Relaxed structures: SiC

One point defect at a time was put into SiC: Si vacancy; C-on-Si antisite; Li interstitial. The perfect cell has 36 atoms. Its lattice was held, and the atoms relaxed.

A neutral C-on-Si antisite in SiC (P63mc), 36-atom cell, relaxed in PBEsol (Quantum ESPRESSO):
{"group": "R3m", "cell": {"a": 9.226, "c": 15.141}, "sites": [["C", "3a", 0, 0, 0.1536], ["C", "3a", 0, 0, 0.4861], ["C", "3a", 0, 0, 0.8336], ["C", "3a", 0, 0, 0.9443], ["C", "9b", 0.0986, 0.1972, 0.981], ["C", "9b", 0.1099, 0.2198, 0.6546], ["C", "9b", 0.111, 0.2221, 0.3191], ["C", "18c", 0.0014, 0.3334, 0.1518], ["Si", "3a", 0, 0, 0.2779], ["Si", "3a", 0, 0, 0.6113], ["Si", "9b", 0.109, 0.218, 0.109], ["Si", "9b", 0.11, 0.2199, 0.7813], ["Si", "9b", 0.1109, 0.2218, 0.4442], ["Si", "18c", 0.0043, 0.3355, 0.6108]]}

A neutral Li interstitial in SiC (P63mc), 36-atom cell, relaxed in PBEsol (Quantum ESPRESSO):
{"group": "R3m", "cell": {"a": 9.226, "c": 15.141}, "sites": [["C", "9b", 0.1104, 0.2208, 0.3757], ["C", "9b", 0.1107, 0.5554, 0.3756], ["C", "9b", 0.111, 0.2221, 0.0416], ["C", "9b", 0.2171, 0.1086, 0.21], ["C", "9b", 0.2207, 0.1104, 0.8746], ["C", "9b", 0.222, 0.4441, 0.2076], ["Li", "3a", 0, 0, 0.7602], ["Si", "9b", 0.0996, 0.5498, 0.5037], ["Si", "9b", 0.11, 0.555, 0.1666], ["Si", "9b", 0.1107, 0.5554, 0.8328], ["Si", "9b", 0.2187, 0.4374, 0.3309], ["Si", "9b", 0.2219, 0.111, 0.3346], ["Si", "9b", 0.2222, 0.4444, 0.6665]]}
